Relaxed structures: TiGeSi

Films of TiGeSi with (001) faces were cut to different thicknesses. Each has the bulk's composition, and bare surfaces. Indices refer to the conventional cell of the ordered crystal (C2/c). The in-plane lattice was held at the bulk's, and all atoms relaxed.

TiGeSi (C2/c), relaxed in PBE (Quantum ESPRESSO):
{"group": "C2/c", "cell": {"a": 4.936, "b": 8.471, "c": 4.996, "beta": 119.53}, "sites": [["Ge", "4e", 0, 0.294, 0.75], ["Si", "4e", 0, 0.0379, 0.25], ["Ti", "4e", 0, 0.3763, 0.25]]}

The (001) surface of TiGeSi (C2/c), 4.3 Å film, relaxed in PBE (Quantum ESPRESSO):
6
Lattice="4.9026 -0.0001 0 -2.4175 4.2651 0 0 0 15.1747" pbc="T T F"
Ge 3.081 1.567 6.363
Si 0.623 0.552 6.495
Ti 0.636 3.193 6.734
Ti 3.088 3.198 8.44
Si 0.616 1.575 8.679
Ge 3.061 0.56 8.811

The (001) surface of TiGeSi (C2/c), 6.5 Å film, relaxed in PBE (Quantum ESPRESSO):
9
Lattice="4.9026 -0.0001 0 -2.4175 4.2651 0 0 0 17.3494" pbc="T T F"
Ge 3.097 1.71 6.294
Ti 0.589 3.172 6.545
Si 0.598 0.46 6.595
Ge 3.064 0.351 8.675
Si 0.629 1.769 8.675
Ti -1.773 3.169 8.675
Ti -0.611 1.112 10.804
Si 1.753 2.442 10.754
Ge -0.52 3.917 11.055

The (001) surface of TiGeSi (C2/c), 8.7 Å film, relaxed in PBE (Quantum ESPRESSO):
12
Lattice="4.9026 -0.0001 0 -2.4175 4.2651 0 0 0 19.524" pbc="T T F"
Ge 3.168 1.588 6.281
Si 0.669 0.514 6.617
Ti 0.661 3.132 6.595
Ti 3.106 3.143 8.581
Ge 3.108 0.377 8.657
Si 0.644 1.736 8.73
Si 1.834 2.516 10.794
Ti -0.628 1.109 10.943
Ge -0.631 3.875 10.867
Ti 1.817 1.12 12.929
Si 1.809 3.738 12.908
Ge -0.691 2.664 13.243

The (001) surface of TiGeSi (C2/c), 10.9 Å film, relaxed in PBE (Quantum ESPRESSO):
15
Lattice="4.9026 -0.0001 0 -2.4175 4.2651 0 0 0 21.6987" pbc="T T F"
Ge 3.121 1.785 6.276
Ti 0.64 3.158 6.536
Si 0.615 0.45 6.608
Ge 3.081 0.396 8.612
Si 0.646 1.769 8.701
Ti 3.084 3.171 8.663
Ti 4.273 1.07 10.849
Si 1.8 2.511 10.849
Ge -0.597 3.908 10.849
Ti 1.859 1.069 13.036
Si 1.877 3.882 12.997
Ge -0.63 2.44 13.087
Si 0.524 0.293 15.091
Ti 0.665 3.202 15.163
Ge 3.083 1.72 15.423
